Relaxed structures: KFe2S6

Hydrostatic pressure was applied to KFe2S6. The atoms and the lattice relaxed at each pressure.

KFe2S6 (Fd-3m), spin-polarized, not the ground state, unstable to distortion according to a learned potential, relaxed in PBE (VASP):
{"group": "Fd-3m", "origin": 2, "cell": {"a": 11.431}, "sites": [["Fe", "16c", 0, 0, 0], ["K", "8b", 0.125, 0.125, 0.625], ["S", "48f", 0.0888, 0.375, 0.375]]}

KFe2S6 (Fd-3m), at 2 GPa, spin-polarized, not the ground state, relaxed in PBE (VASP):
{"group": "Fd-3m", "origin": 2, "cell": {"a": 11.259}, "sites": [["Fe", "16c", 0, 0, 0], ["K", "8b", 0.125, 0.125, 0.625], ["S", "48f", 0.0925, 0.375, 0.375]]}

KFe2S6 (Fd-3m), at 4 GPa, spin-polarized, not the ground state, relaxed in PBE (VASP):
{"group": "Fd-3m", "origin": 2, "cell": {"a": 11.108}, "sites": [["Fe", "16c", 0, 0, 0], ["K", "8b", 0.125, 0.125, 0.625], ["S", "48f", 0.0957, 0.375, 0.375]]}

KFe2S6 (Fd-3m), at 8 GPa, spin-polarized, not the ground state, relaxed in PBE (VASP):
{"group": "Fd-3m", "origin": 2, "cell": {"a": 10.888}, "sites": [["Fe", "16c", 0, 0, 0], ["K", "8b", 0.125, 0.125, 0.625], ["S", "48f", 0.0999, 0.375, 0.375]]}
